Relaxed structures: Fe2O3

In Fe2O3, one Fe atom in 16 was replaced by Mn or Sn. All runs used one cell of 40 atoms, in which the atoms and the lattice relaxed.

Fe2O3 (Pbcn), spin-polarized, relaxed in HSE12 (doubtful: the result may have an error that comes from the set-up or the analysis):
{"group": "Pbcn", "cell": {"a": 7.416, "b": 5.087, "c": 5.232}, "sites": [["Fe", "8d", 0.1125, 0.2486, 0.5299], ["O", "4c", 0, 0.047, 0.25], ["O", "8d", 0.1535, 0.3928, 0.8989]]}
